Relaxed structures: TiNbGe2

The amount of Ag in TiNbGe2 was varied, by putting it in place of one Ti atom in cells of 36 and 16 atoms. In each cell the atoms and the lattice relaxed.

Ag substituting for Ti in TiNbGe2 (Amm2), 11.1% Ag, relaxed in PBEsol:
{"group": "Amm2", "cell": {"a": 8.12, "b": 9.845, "c": 14.663}, "sites": [["Ag", "2a", 0, 0, 0.3252], ["Ge", "4c", 0.2436, 0, 0.8709], ["Ge", "4c", 0.2477, 0, 0.5429], ["Ge", "4c", 0.2486, 0, 0.1911], ["Ge", "8f", 0.2424, 0.1677, 0.7075], ["Ge", "8f", 0.2464, 0.1695, 0.0341], ["Ge", "8f", 0.2477, 0.1642, 0.3727], ["Nb", "2b", 0.5, 0, 0.327], ["Nb", "2b", 0.5, 0, 0.6653], ["Nb", "2b", 0.5, 0, 0.9977], ["Nb", "4e", 0.5, 0.1646, 0.4966], ["Nb", "4e", 0.5, 0.1659, 0.8298], ["Nb", "4e", 0.5, 0.1694, 0.1631], ["Ti", "2a", 0, 0, 0.6635], ["Ti", "2a", 0, 0, 0.9985], ["Ti", "4d", 0, 0.1662, 0.4976], ["Ti", "4d", 0, 0.1665, 0.1607], ["Ti", "4d", 0, 0.1725, 0.8343]]}

Ag substituting for Ti in TiNbGe2 (Amm2), 25% Ag, relaxed in PBEsol:
16
Lattice="2.9575 0 -5.4481 -2.9575 0 -5.4481 0 8.1543 0" pbc="T T T"
Ge 0 2.016 -7.431
Ge 0 6.139 -7.431
Ag 0 0 -5.652
Nb 0 4.077 -5.649
Ge -1.514 2.022 -4.68
Ge 1.514 2.022 -4.68
Ge -1.514 6.132 -4.68
Ge 1.514 6.132 -4.68
Ti -1.52 0 -2.955
Ti 1.52 0 -2.955
Nb -1.465 4.077 -2.92
Nb 1.465 4.077 -2.92
Ge 0 1.982 -1.975
Ge 0 6.172 -1.975
Nb 0 4.077 -0.232
Ti 0 0 -0.138
